Magnetic moments of NiZn2MoO6 (R3)

The starting structure is that of Mn2FeWO6 (R3), with Fe replaced by Ni, W replaced by Mo, and Mn replaced by Zn.

VASP relaxed the atoms and the lattice in PBE+U, with PBE PAW potentials (O, Ni_pv, Zn, Mo_pv), a 520 eV cutoff, Gaussian smearing of 0.05 eV, U = 6.2 eV on Ni d, U = 4.38 eV on Mo d and 5×5×5 k-points along the computed cell's own vectors. r2SCAN was run once at that geometry, with no U, from the same starting spins. The spins are collinear and spin–orbit coupling is left out, so no moment has an orbital part. An atom's moment is the part within a sphere round it, so the atoms' moments needn't add up to the cell's. In a test, such moments on V to Ni lay typically 0.2 to 0.4 μB from measured ordered moments. In a test, a search of spin orders like the one below ended with antiparallel spins for three in four known antiferromagnets, and with parallel ones for seven in eight ferromagnets.

Computing times, on virtual CPUs of a shared server
Method | k-points | Work | Runs | Total CPU time
PBE+U (VASP) | 5×5×5 | 1 cell of 20 atoms, relaxed | 7 | 3.2 h
r2SCAN (VASP) | 5×5×5 | 1 cell of 20 atoms, fixed geometry | 1 | 40 min
A total includes any relaxation, mostly from another method's geometry, and further runs for band edges, spin states, other properties or references, whose cells and meshes can differ.

The PBE+U formation energy is against the pure elements, each relaxed by the same method but with no U on Ni or Mo. It includes the fitted corrections of Wang et al. (2021) that the Materials Project uses: −0.687 eV for each O, −2.541 eV for each Ni and −3.202 eV for each Mo. In a test on known compounds, such values lay typically 0.05 eV per atom from measured enthalpies, and over 0.18 in one case of ten. It doesn't show whether the crystal is stable against other compounds.

The crystal is trigonal (R3). Its 20-atom cell in POSCAR format:
NiZn2MoO6
1.0
2.6057 -4.5132 0
5.2114 0 0
-2.6057 -1.5044 9.2845
O Ni Zn Mo
12 2 4 2
Direct
0.4739 0.7903 0.6418
0.7358 0.1157 0.6418
0.1485 0.3776 0.6418
0.7421 0.9043 0.8949
0.3536 0.637 0.8949
0.0094 0.2486 0.8949
0.9739 0.7903 0.1418
0.2358 0.1157 0.1418
0.6485 0.3776 0.1418
0.2421 0.9043 0.3949
0.8536 0.637 0.3949
0.5094 0.2486 0.3949
0.7485 0.503 0.7545
0.2485 0.503 0.2545
0.8952 0.2095 0.3143
0.6241 0.7517 0.1276
0.3952 0.2095 0.8143
0.1241 0.7517 0.6276
0.0008 0.9984 0.9976
0.5008 0.9984 0.4976

Spin moments in μB, in the same order of atoms:
PBE+U: 0.02 0.02 0.02 0.01 0.01 0.01 −0.02 −0.02 −0.02 −0.01 −0.01 −0.01 1.79 −1.79 0.00 0.00 0.00 0.00 0.01 −0.01
r2SCAN: 0.04 0.04 0.04 0.02 0.02 0.02 −0.04 −0.04 −0.04 −0.02 −0.02 −0.02 1.65 −1.65 0.00 0.00 0.00 0.00 0.01 −0.01

Net spin moment of the 20-atom cell: PBE+U gives 0.00 μB, r2SCAN gives 0.00 μB
Formation energy: PBE+U gives −1.721 eV/atom
Volume: PBE+U gives 10.92 Å³ per atom

In PBE+U the state given has antiparallel spins that cancel, and a gap at the computed k-points. Its spins started with sizes of 3 μB on Ni. The cell was doubled to hold this order. The crystal was first relaxed from a start with parallel spins, and two other patterns of signs were then tried at that geometry. The lower lay 3 meV per atom of Ni below the first state, so it was relaxed in its turn and is the one given. The first had parallel spins, with a net moment of 4.00 μB for this cell. So small a difference leaves the true order open. The relaxation kept the symmetry of the atoms and their starting spins. Any distortions of under 0.02 Å were then averaged out.